Relaxed structures: Ga2Al2Se3S

In Ga2Al2Se3S, one Se atom in 18 (site 5 of 6) was replaced by P, Cl or Bi. All runs used one cell of 48 atoms, in which the atoms and the lattice relaxed.

P substituting for Se (site 5 of 6) in Ga2Al2Se3S (P3m1), 1 in 18, spin-polarized, relaxed in PBE+D3(BJ):
{"group": "P31m", "cell": {"a": 6.436, "c": 31.382}, "sites": [["Al", "1a", 0, 0, 0.4637], ["Al", "1a", 0, 0, 0.5455], ["Al", "2b", "1/3", "2/3", 0.4637], ["Al", "2b", "1/3", "2/3", 0.5454], ["Al", "3c", 0, 0.3335, 0.2042], ["Al", "3c", 0, 0.3335, 0.2859], ["Ga", "1a", 0, 0, 0.0344], ["Ga", "1a", 0, 0, 0.9568], ["Ga", "2b", "1/3", "2/3", 0.0341], ["Ga", "2b", "1/3", "2/3", 0.9562], ["Ga", "3c", 0, 0.667, 0.7133], ["Ga", "3c", 0, 0.6831, 0.7915], ["P", "1a", 0, 0, 0.8259], ["S", "1a", 0, 0, 0.1729], ["S", "2b", "1/3", "2/3", 0.1728], ["S", "3c", 0, 0.6666, 0.5766], ["Se", "1a", 0, 0, 0.3234], ["Se", "1a", 0, 0, 0.6748], ["Se", "2b", "1/3", "2/3", 0.3235], ["Se", "2b", "1/3", "2/3", 0.6751], ["Se", "2b", "1/3", "2/3", 0.8252], ["Se", "3c", 0, 0.3317, 0.9183], ["Se", "3c", 0, 0.3338, 0.0725], ["Se", "3c", 0, 0.6667, 0.4261]]}

Cl substituting for Se (site 5 of 6) in Ga2Al2Se3S (P3m1), 1 in 18, spin-polarized, relaxed in PBE+D3(BJ):
{"group": "P31m", "cell": {"a": 6.416, "c": 31.87}, "sites": [["Al", "1a", 0, 0, 0.4618], ["Al", "1a", 0, 0, 0.5423], ["Al", "2b", "1/3", "2/3", 0.462], ["Al", "2b", "1/3", "2/3", 0.5424], ["Al", "3c", 0, 0.3332, 0.2866], ["Al", "3c", 0, 0.3332, 0.2061], ["Cl", "1a", 0, 0, 0.8202], ["Ga", "1a", 0, 0, 0.0382], ["Ga", "1a", 0, 0, 0.9617], ["Ga", "2b", "1/3", "2/3", 0.0379], ["Ga", "2b", "1/3", "2/3", 0.9613], ["Ga", "3c", 0, 0.6423, 0.786], ["Ga", "3c", 0, 0.6626, 0.7094], ["S", "1a", 0, 0, 0.1749], ["S", "2b", "1/3", "2/3", 0.1749], ["S", "3c", 0, 0.6669, 0.5737], ["Se", "1a", 0, 0, 0.3237], ["Se", "1a", 0, 0, 0.6734], ["Se", "2b", "1/3", "2/3", 0.3237], ["Se", "2b", "1/3", "2/3", 0.6711], ["Se", "2b", "1/3", "2/3", 0.8276], ["Se", "3c", 0, 0.3324, 0.9233], ["Se", "3c", 0, 0.3338, 0.0758], ["Se", "3c", 0, 0.6665, 0.4248]]}

Bi substituting for Se (site 5 of 6) in Ga2Al2Se3S (P3m1), 1 in 18, relaxed in PBE+D3(BJ):
{"group": "P31m", "cell": {"a": 6.417, "c": 32.334}, "sites": [["Al", "1a", 0, 0, 0.4601], ["Al", "1a", 0, 0, 0.5395], ["Al", "2b", "1/3", "2/3", 0.4602], ["Al", "2b", "1/3", "2/3", 0.5395], ["Al", "3c", 0, 0.6666, 0.7129], ["Al", "3c", 0, 0.6666, 0.7922], ["Bi", "1a", 0, 0, 0.1633], ["Ga", "1a", 0, 0, 0.0342], ["Ga", "1a", 0, 0, 0.9587], ["Ga", "2b", "1/3", "2/3", 0.0337], ["Ga", "2b", "1/3", "2/3", 0.9582], ["Ga", "3c", 0, 0.3216, 0.2189], ["Ga", "3c", 0, 0.3327, 0.2944], ["S", "1a", 0, 0, 0.823], ["S", "2b", "1/3", "2/3", 0.823], ["S", "3c", 0, 0.3334, 0.4296], ["Se", "1a", 0, 0, 0.3321], ["Se", "1a", 0, 0, 0.6763], ["Se", "2b", "1/3", "2/3", 0.1814], ["Se", "2b", "1/3", "2/3", 0.3317], ["Se", "2b", "1/3", "2/3", 0.6763], ["Se", "3c", 0, 0.3333, 0.5762], ["Se", "3c", 0, 0.6649, 0.0714], ["Se", "3c", 0, 0.6674, 0.9211]]}
